Monoclinic Sr2CoZn2F10 from first principles

The starting structure is that of Ba2Zn3F10 (C2/m), with the Zn on one of its sites replaced by Co, and Ba replaced by Sr.

Method
VASP relaxed the atoms and the lattice in PBE+U, with PBE PAW potentials (F, Co, Zn, Sr_sv), a 520 eV cutoff, Gaussian smearing of 0.05 eV, U = 3.32 eV on Co d and 4×4×3 k-points along the computed cell's own vectors. r2SCAN was run once at that geometry, with no U, from the same starting spins. The spins are collinear and spin–orbit coupling is left out, so no moment has an orbital part. An atom's moment is the part within a sphere round it, so the atoms' moments needn't add up to the cell's. In a test, such moments on V to Ni lay typically 0.2 to 0.4 μB from measured ordered moments. In a test, a search of spin orders like the one below ended with antiparallel spins for three in four known antiferromagnets, and with parallel ones for seven in eight ferromagnets.

Computing times, on virtual CPUs of a shared Intel Xeon server
Method | k-points | Work | Runs | Total CPU time
PBE+U (VASP) | 4×4×3 | 1 cell of 30 atoms, relaxed | 7 | 18 h
r2SCAN (VASP) | 4×4×3 | 1 cell of 30 atoms, fixed geometry | 1 | 26 h
A total includes any relaxation, mostly from another method's geometry, and further runs for band edges, spin states, other properties or references, whose cells and meshes can differ.

A machine-learned potential finds that the relaxed structure, once disturbed, distorts and gains about 15 meV per atom or more. The PBE+U formation energy is against the pure elements, each relaxed by the same method but with no U on Co. It includes the fitted corrections of Wang et al. (2021) that the Materials Project uses: −0.462 eV for each F and −1.638 eV for each Co. In a test on known compounds, such values lay typically 0.05 eV per atom from measured enthalpies, and over 0.18 in one case of ten. It doesn't show whether the crystal is stable against other compounds.

Structure
The crystal is monoclinic (C2/m). Its 30-atom cell in extended XYZ format, in Å:
30
Lattice="9.2187 -3.0248 0.1415 9.2187 3.0248 0.1415 -2.7477 0 7.1283" pbc="T T T"
F 0.499 0 5.345
F 15.19 0 2.067
F 11.235 1.376 0.511
F 4.455 -1.376 6.9
F 4.455 1.376 6.9
F 11.235 -1.376 0.511
F 7.845 1.6 3.706
F 7.845 -1.6 3.706
F -0.198 0 1.311
F 15.888 0 6.101
F 8.795 0 1.514
F 6.894 0 5.897
F 3.66 0 2.198
F 12.029 0 5.214
F 4.609 -1.512 0.071
F 4.609 1.512 0.071
F 10.714 1.523 3.557
F 4.976 -1.523 3.854
F 4.976 1.523 3.854
F 10.714 -1.523 3.557
Co 0.152 0 3.294
Co 15.538 0 4.118
Zn 9.219 1.448 0.142
Zn 9.219 -1.448 0.142
Zn 3.191 0 0.261
Zn 12.499 0 7.15
Sr 6.3 0 2.201
Sr 9.389 0 5.211
Sr 3.286 0 4.916
Sr 12.403 0 2.496

Spin moments in μB, in the same order of atoms:
PBE+U: 0.02 −0.02 0.00 0.00 0.00 0.00 0.00 0.00 0.02 −0.02 0.00 0.00 0.00 0.00 0.00 0.00 0.03 −0.03 −0.03 0.03 2.79 −2.79 0.00 0.00 0.00 0.00 0.00 0.00 0.00 0.00
r2SCAN: 0.03 −0.03 0.00 0.00 0.00 0.00 0.00 0.00 0.03 −0.03 0.00 0.00 0.00 0.00 0.00 0.00 0.04 −0.04 −0.04 0.04 2.76 −2.76 0.00 0.00 0.00 0.00 0.00 0.00 0.00 0.00

Results
Property | Method and value
Net spin moment of the 30-atom cell | PBE+U gives 0.00 μB, r2SCAN gives 0.00 μB
Formation energy | PBE+U gives −3.161 eV/atom
Volume | PBE+U gives 13.33 Å³ per atom

In PBE+U the state given has antiparallel spins that cancel, and a gap at the computed k-points. Its spins started with sizes of 4 μB on Co. The crystal was first relaxed from a start with parallel spins, and one other pattern of signs was then tried at that geometry. That lay 51 meV per atom of Co below the first state, so it was relaxed in its turn and is the one given. The first had parallel spins, with a net moment of 6.00 μB for this cell. An order that wasn't tried may lie lower. The relaxation kept the symmetry of the atoms and their starting spins. Any distortions of under 0.02 Å were then averaged out.